Relaxed structures: TiCo2Al2

The outermost plane of Al on both faces of a (100) film of TiCo2Al2 was replaced by Cu, Ge or Ru. The film has 40 atoms in its cell. They relaxed, at the in-plane lattice that an earlier step gave it.

A (100) film of TiCo2Al2, about 11 Å thick, spin-polarized, relaxed in PBEsol:
40
Lattice="2.8059 0 0 0 15.8229 0 0 0 22.8162" pbc="T T F"
Al 1.403 4.888 6.521
Al 1.403 7.94 6.493
Co 1.403 13.797 6.491
Ti 1.403 1.814 6.591
Co 1.403 11.039 6.693
Co 0 6.405 7.742
Al 0 15.392 7.724
Co 0 3.412 7.789
Ti 0 9.743 7.975
Al 0 12.575 7.968
Ti 1.403 1.695 9.155
Al 1.403 4.885 9.232
Al 1.403 7.707 9.335
Co 1.403 14.067 9.315
Co 1.403 11.163 9.478
Co 0 3.36 10.563
Al 0 15.522 10.628
Co 0 6.272 10.682
Al 0 12.69 10.793
Ti 0 9.686 10.892
Ti 1.403 1.775 11.924
Al 1.403 4.778 12.024
Co 1.403 14.183 12.135
Al 1.403 7.611 12.188
Co 1.403 11.271 12.253
Co 0 3.252 13.338
Co 0 6.155 13.501
Al 0 15.619 13.481
Al 0 12.796 13.584
Ti 0 9.606 13.661
Ti 1.403 1.831 14.841
Al 1.403 4.664 14.848
Co 1.403 11.323 15.027
Al 1.403 7.481 15.092
Co 1.403 14.317 15.074
Co 0 3.127 16.123
Ti 0 9.725 16.225
Al 0 0.028 16.323
Co 0 5.885 16.326
Al 0 12.8 16.296

A (100) film of TiCo2Al2, about 11 Å thick, spin-polarized, relaxed in r2SCAN (doubtful):
40
Lattice="2.8059 0 0 0 15.8229 0 0 0 22.8162" pbc="T T F"
Co 1.403 13.785 6.318
Al 1.403 7.856 6.433
Ti 1.403 1.756 6.488
Al 1.403 4.857 6.488
Co 1.403 11.266 6.464
Co 0 3.402 7.745
Co 0 6.385 7.714
Al 0 15.37 7.7
Ti 0 9.761 7.784
Al 0 12.62 7.975
Ti 1.403 1.713 9.098
Al 1.403 4.864 9.221
Al 1.403 7.718 9.259
Co 1.403 14.1 9.306
Co 1.403 11.129 9.374
Co 0 3.294 10.576
Al 0 15.528 10.645
Co 0 6.296 10.661
Ti 0 9.67 10.825
Al 0 12.683 10.787
Ti 1.403 1.758 11.991
Al 1.403 4.771 12.03
Al 1.403 7.616 12.171
Co 1.403 11.206 12.24
Co 1.403 14.207 12.155
Co 0 3.218 13.443
Co 0 6.189 13.51
Al 0 12.776 13.596
Al 0 15.63 13.557
Ti 0 9.624 13.718
Al 1.403 4.708 14.842
Ti 1.403 1.849 15.032
Al 1.403 7.458 15.116
Co 1.403 11.313 15.071
Co 1.403 14.297 15.102
Ti 0 9.667 16.328
Al 0 12.768 16.328
Co 0 3.354 16.353
Al 0 15.768 16.383
Co 0 5.874 16.498

A (100) film of TiCo2Al2, about 11 Å thick, with Cu for the outermost Al, spin-polarized, relaxed in PBEsol:
40
Lattice="2.8059 0 0 0 15.8229 0 0 0 22.836" pbc="T T F"
Cu 1.403 7.848 6.428
Ti 1.403 2.299 6.603
Co 1.403 13.663 6.605
Cu 1.403 5.236 6.739
Co 1.403 10.725 6.66
Al 0 15.465 7.532
Co 0 3.531 7.865
Ti 0 9.423 7.88
Al 0 12.257 7.935
Co 0 6.745 8.116
Ti 1.403 1.699 9.038
Co 1.403 13.94 9.102
Al 1.403 5.065 9.296
Co 1.403 10.784 9.485
Al 1.403 7.835 9.7
Al 0 15.465 10.365
Co 0 3.464 10.563
Al 0 12.605 10.655
Co 0 6.283 10.916
Ti 0 9.719 11.211
Ti 1.403 1.808 11.625
Co 1.403 14.194 11.92
Al 1.403 4.693 12.181
Co 1.403 11.376 12.273
Al 1.403 7.553 12.471
Al 0 15.747 13.136
Co 0 2.873 13.351
Al 0 12.976 13.54
Co 0 6.029 13.734
Ti 0 9.61 13.798
Co 1.403 14.657 14.72
Al 1.403 4.345 14.901
Ti 1.403 1.511 14.956
Co 1.403 11.443 14.971
Al 1.403 7.554 15.304
Cu 0 13.147 16.097
Co 0 2.814 16.176
Co 0 5.751 16.231
Ti 0 10.211 16.233
Cu 0 15.76 16.408

A (100) film of TiCo2Al2, about 11 Å thick, with Ge for the outermost Al, spin-polarized, relaxed in PBEsol:
40
Lattice="2.8059 0 0 0 15.8229 0 0 0 22.836" pbc="T T F"
Ti 1.403 1.548 6.449
Ge 1.403 4.216 6.363
Ge 1.403 7.571 6.512
Co 1.403 14.869 6.627
Co 1.403 11.392 6.655
Co 0 5.813 7.559
Ti 0 9.8 7.556
Al 0 13.072 7.767
Co 0 2.848 8.039
Al 0 0.009 8.224
Al 1.403 7.491 9.075
Co 1.403 11.392 9.148
Al 1.403 4.611 9.246
Co 1.403 14.294 9.441
Ti 1.403 1.768 9.741
Ti 0 9.748 10.36
Co 0 6.128 10.553
Al 0 12.757 10.664
Co 0 3.337 10.886
Al 0 15.565 11.021
Al 1.403 7.654 11.815
Co 1.403 11.249 11.95
Al 1.403 4.845 12.172
Co 1.403 14.039 12.283
Ti 1.403 1.837 12.476
Ti 0 9.68 13.095
Co 0 6.382 13.395
Al 0 12.523 13.59
Co 0 3.48 13.688
Al 0 15.403 13.761
Al 1.403 7.92 14.612
Co 1.403 10.759 14.797
Al 1.403 5.16 15.069
Ti 1.403 1.888 15.28
Co 1.403 13.724 15.277
Co 0 3.48 16.181
Co 0 6.957 16.209
Ge 0 15.482 16.324
Ti 0 9.46 16.387
Ge 0 12.127 16.473

A (100) film of TiCo2Al2, about 11 Å thick, with Ru for the outermost Al, spin-polarized, relaxed in PBEsol:
40
Lattice="2.8059 0 0 0 15.8229 0 0 0 22.836" pbc="T T F"
Ru 1.403 4.514 6.406
Co 1.403 13.779 6.444
Ti 1.403 2.177 6.459
Co 1.403 11.177 6.586
Ru 1.403 7.944 6.712
Al 0 15.501 7.588
Co 0 6.122 7.757
Ti 0 9.645 7.8
Al 0 12.591 7.953
Co 0 3.427 8.105
Ti 1.403 1.734 9.197
Co 1.403 14.163 9.222
Al 1.403 7.652 9.253
Al 1.403 4.876 9.399
Co 1.403 11.141 9.398
Al 0 15.565 10.595
Co 0 3.314 10.729
Al 0 12.724 10.686
Co 0 6.323 10.762
Ti 0 9.683 10.796
Ti 1.403 1.772 12.04
Co 1.403 11.225 12.107
Co 1.403 14.234 12.074
Al 1.403 4.812 12.15
Al 1.403 7.654 12.241
Co 0 3.23 13.438
Al 0 12.787 13.437
Co 0 6.252 13.614
Ti 0 9.645 13.639
Al 0 15.563 13.583
Co 1.403 11.338 14.731
Al 1.403 4.68 14.883
Ti 1.403 1.734 15.036
Co 1.403 14.033 15.079
Al 1.403 7.59 15.248
Ru 0 0.032 16.124
Co 0 3.266 16.25
Co 0 5.867 16.392
Ti 0 10.088 16.377
Ru 0 12.426 16.43
